Relaxed structures: TaIrAl

One point defect at a time was put into TaIrAl: Ta-on-Al antisite; Ir-on-Al antisite; Al-on-Ta antisite. The perfect cell has 27 atoms. Its lattice was held, and the atoms relaxed.

TaIrAl (P-62m), relaxed in PBEsol:
{"group": "P-62m", "cell": {"a": 7.41, "c": 2.906}, "sites": [["Al", "3g", 0, 0.2888, 0.5], ["Ir", "1a", 0, 0, 0], ["Ir", "2d", "1/3", "2/3", 0.5], ["Ta", "3f", 0, 0.629, 0]]}

A neutral Ta-on-Al antisite in TaIrAl (P-62m), 27-atom cell, relaxed in r2SCAN:
{"group": "Amm2", "cell": {"a": 8.763, "b": 12.873, "c": 7.432}, "sites": [["Al", "4c", 0.3314, 0, 0.7106], ["Al", "4d", 0, 0.141, 0.1346], ["Al", "8f", 0.3354, 0.1484, 0.1436], ["Ir", "2b", 0.5, 0, 0.9959], ["Ir", "4c", 0.1863, 0, 0.0249], ["Ir", "4d", 0, 0.1717, 0.4866], ["Ir", "8f", 0.3364, 0.1672, 0.496], ["Ta", "2a", 0, 0, 0.755], ["Ta", "2b", 0.5, 0, 0.3631], ["Ta", "4c", 0.167, 0, 0.384], ["Ta", "4e", 0.5, 0.1844, 0.8107], ["Ta", "8f", 0.1649, 0.1832, 0.8061]]}

A neutral Ta-on-Al antisite in TaIrAl (P-62m), 27-atom cell, relaxed in PBEsol:
{"group": "Amm2", "cell": {"a": 8.717, "b": 12.834, "c": 7.41}, "sites": [["Al", "4c", 0.3317, 0, 0.7091], ["Al", "4d", 0, 0.1416, 0.1363], ["Al", "8f", 0.335, 0.1485, 0.1444], ["Ir", "2b", 0.5, 0, 0.9962], ["Ir", "4c", 0.1848, 0, 0.0224], ["Ir", "4d", 0, 0.1717, 0.4878], ["Ir", "8f", 0.3361, 0.1673, 0.4964], ["Ta", "2a", 0, 0, 0.75], ["Ta", "2b", 0.5, 0, 0.3635], ["Ta", "4c", 0.1663, 0, 0.3823], ["Ta", "4e", 0.5, 0.1842, 0.8114], ["Ta", "8f", 0.1651, 0.183, 0.8071]]}

A neutral Ir-on-Al antisite in TaIrAl (P-62m), 27-atom cell, relaxed in r2SCAN:
{"group": "Amm2", "cell": {"a": 8.763, "b": 12.873, "c": 7.432}, "sites": [["Al", "4c", 0.3233, 0, 0.7119], ["Al", "4d", 0, 0.1431, 0.1448], ["Al", "8f", 0.3329, 0.1453, 0.1453], ["Ir", "2a", 0, 0, 0.7064], ["Ir", "2b", 0.5, 0, 0.9977], ["Ir", "4c", 0.1705, 0, 0.0189], ["Ir", "4d", 0, 0.1766, 0.4889], ["Ir", "8f", 0.3348, 0.1679, 0.4981], ["Ta", "2b", 0.5, 0, 0.3756], ["Ta", "4c", 0.1624, 0, 0.3809], ["Ta", "4e", 0.5, 0.1824, 0.8143], ["Ta", "8f", 0.1627, 0.1801, 0.8068]]}

A neutral Ir-on-Al antisite in TaIrAl (P-62m), 27-atom cell, relaxed in PBEsol:
{"group": "Amm2", "cell": {"a": 8.717, "b": 12.834, "c": 7.41}, "sites": [["Al", "4c", 0.3236, 0, 0.7107], ["Al", "4d", 0, 0.1437, 0.1454], ["Al", "8f", 0.3328, 0.1457, 0.1457], ["Ir", "2a", 0, 0, 0.7064], ["Ir", "2b", 0.5, 0, 0.9974], ["Ir", "4c", 0.1704, 0, 0.0181], ["Ir", "4d", 0, 0.1755, 0.4898], ["Ir", "8f", 0.3347, 0.1679, 0.4984], ["Ta", "2b", 0.5, 0, 0.3733], ["Ta", "4c", 0.1637, 0, 0.3799], ["Ta", "4e", 0.5, 0.1826, 0.8143], ["Ta", "8f", 0.1624, 0.1799, 0.8076]]}

A neutral Al-on-Ta antisite in TaIrAl (P-62m), 27-atom cell, relaxed in r2SCAN:
{"group": "Amm2", "cell": {"a": 8.763, "b": 12.873, "c": 7.432}, "sites": [["Al", "2a", 0, 0, 0.3778], ["Al", "2b", 0.5, 0, 0.7148], ["Al", "4c", 0.1669, 0, 0.7142], ["Al", "4e", 0.5, 0.1431, 0.1426], ["Al", "8f", 0.1634, 0.1438, 0.1425], ["Ir", "2a", 0, 0, 0.9981], ["Ir", "4c", 0.3321, 0, 0.0018], ["Ir", "4e", 0.5, 0.1642, 0.4991], ["Ir", "8f", 0.1673, 0.1632, 0.4983], ["Ta", "4c", 0.3293, 0, 0.3741], ["Ta", "4d", 0, 0.1869, 0.8141], ["Ta", "8f", 0.3315, 0.1868, 0.8136]]}

A neutral Al-on-Ta antisite in TaIrAl (P-62m), 27-atom cell, relaxed in PBEsol:
{"group": "Amm2", "cell": {"a": 8.717, "b": 12.834, "c": 7.41}, "sites": [["Al", "2a", 0, 0, 0.3771], ["Al", "2b", 0.5, 0, 0.7133], ["Al", "4c", 0.1672, 0, 0.713], ["Al", "4e", 0.5, 0.1437, 0.1434], ["Al", "8f", 0.1638, 0.1444, 0.143], ["Ir", "2a", 0, 0, 0.9979], ["Ir", "4c", 0.3322, 0, 0.0012], ["Ir", "4e", 0.5, 0.1645, 0.4996], ["Ir", "8f", 0.1674, 0.1637, 0.4987], ["Ta", "4c", 0.3299, 0, 0.3727], ["Ta", "4d", 0, 0.1866, 0.8142], ["Ta", "8f", 0.3318, 0.1864, 0.8142]]}
